Relaxed structures: Cs2FI

Hydrostatic pressure was applied to Cs2FI. The atoms and the lattice relaxed at each pressure.

Cs2FI (R-3m), at 1.5 GPa, relaxed in PBE (VASP):
{"group": "R-3m", "cell": {"a": 4.633, "c": 24.537}, "sites": [["Cs", "6c", 0, 0, 0.2707], ["F", "3a", 0, 0, 0], ["I", "3b", 0, 0, 0.5]]}

Cs2FI (R-3m), at 3 GPa, relaxed in PBE (VASP):
{"group": "R-3m", "cell": {"a": 4.504, "c": 24.284}, "sites": [["Cs", "6c", 0, 0, 0.2711], ["F", "3a", 0, 0, 0], ["I", "3b", 0, 0, 0.5]]}

Cs2FI (R-3m), at 4.5 GPa, relaxed in PBE (VASP):
{"group": "R-3m", "cell": {"a": 4.399, "c": 24.168}, "sites": [["Cs", "6c", 0, 0, 0.2712], ["F", "3a", 0, 0, 0], ["I", "3b", 0, 0, 0.5]]}

Cs2FI (R-3m), at 6 GPa, relaxed in PBE (VASP):
{"group": "R-3m", "cell": {"a": 4.307, "c": 24.142}, "sites": [["Cs", "6c", 0, 0, 0.2711], ["F", "3a", 0, 0, 0], ["I", "3b", 0, 0, 0.5]]}
